Relaxed structures: LiIrGa2

In LiIrGa2, every Ir atom was replaced by Ru, Rh or Pd. Each began in the structure of LiIrGa2, and the atoms and the lattice relaxed within its symmetry.

LiIrGa2 (Fm-3m), relaxed in revTPSS (VASP):
{"group": "Fm-3m", "cell": {"a": 5.998}, "sites": [["Ga", "8c", 0.25, 0.25, 0.25], ["Ir", "4a", 0, 0, 0], ["Li", "4b", 0, 0, 0.5]]}

LiRuGa2 (Fm-3m), relaxed in revTPSS (VASP):
{"group": "Fm-3m", "cell": {"a": 5.972}, "sites": [["Ga", "8c", 0.25, 0.25, 0.25], ["Li", "4b", 0, 0, 0.5], ["Ru", "4a", 0, 0, 0]]}

LiRuGa2 (Fm-3m), relaxed in LDA (SIESTA):
{"group": "Fm-3m", "cell": {"a": 5.946}, "sites": [["Ga", "8c", 0.25, 0.25, 0.25], ["Li", "4b", 0, 0, 0.5], ["Ru", "4a", 0, 0, 0]]}

LiRhGa2 (Fm-3m), relaxed in revTPSS (VASP):
{"group": "Fm-3m", "cell": {"a": 5.979}, "sites": [["Ga", "8c", 0.25, 0.25, 0.25], ["Li", "4b", 0, 0, 0.5], ["Rh", "4a", 0, 0, 0]]}

LiPdGa2 (Fm-3m), relaxed in revTPSS (VASP):
{"group": "Fm-3m", "cell": {"a": 6.066}, "sites": [["Ga", "8c", 0.25, 0.25, 0.25], ["Li", "4b", 0, 0, 0.5], ["Pd", "4a", 0, 0, 0]]}
